Relaxed structures: Mn5Te4

In Mn5Te4, the spins of the Mn atoms were started parallel, alternating in sign from one plane of Mn to the next, or absent. The atoms, the lattice and the sizes of the moments relaxed in each state.

Mn5Te4 (I4/m), spins ferromagnetic, relaxed in r2SCAN (VASP):
{"group": "I4/m", "cell": {"a": 10.49, "c": 4.081}, "sites": [["Mn", "2a", 0, 0, 0], ["Mn", "8h", 0.1037, 0.8152, 0.5], ["Te", "8h", 0.0745, 0.2651, 0]]}

Mn5Te4 (I4/m), spins ferromagnetic, relaxed in PBEsol (GPAW) (doubtful: it relaxed to a cell whose proportions differ from the given one's by over 8%):
{"group": "I4/m", "cell": {"a": 9.217, "c": 3.877}, "sites": [["Mn", "2a", 0, 0, 0], ["Mn", "8h", 0.0877, 0.8369, 0.5], ["Te", "8h", 0.0773, 0.273, 0]]}

Mn5Te4 (started in I4/m), spins alternating (001) planes, relaxed in r2SCAN (VASP):
{"group": "P4/m", "cell": {"a": 10.148, "c": 4.192}, "sites": [["Mn", "1a", 0, 0, 0], ["Mn", "1d", 0.5, 0.5, 0.5], ["Mn", "4j", 0.3183, 0.6083, 0], ["Mn", "4k", 0.108, 0.1819, 0.5], ["Te", "4j", 0.0698, 0.7309, 0], ["Te", "4k", 0.2307, 0.4306, 0.5]]}

Mn5Te4 (started in I4/m), spins alternating (001) planes, relaxed in PBEsol (GPAW):
{"group": "P4/m", "cell": {"a": 9.284, "c": 3.855}, "sites": [["Mn", "1a", 0, 0, 0], ["Mn", "1d", 0.5, 0.5, 0.5], ["Mn", "4j", 0.3289, 0.5815, 0], ["Mn", "4k", 0.0815, 0.1702, 0.5], ["Te", "4j", 0.0816, 0.7292, 0], ["Te", "4k", 0.2293, 0.4178, 0.5]]}

Mn5Te4 (I4/m), no spin, relaxed in r2SCAN (VASP):
{"group": "I4/m", "cell": {"a": 9.274, "c": 3.759}, "sites": [["Mn", "2a", 0, 0, 0], ["Mn", "8h", 0.08, 0.8331, 0.5], ["Te", "8h", 0.0859, 0.2704, 0]]}

Mn5Te4 (I4/m), no spin, relaxed in PBEsol (GPAW):
{"group": "I4/m", "cell": {"a": 9.053, "c": 3.774}, "sites": [["Mn", "2a", 0, 0, 0], ["Mn", "8h", 0.0866, 0.8308, 0.5], ["Te", "8h", 0.0794, 0.2737, 0]]}
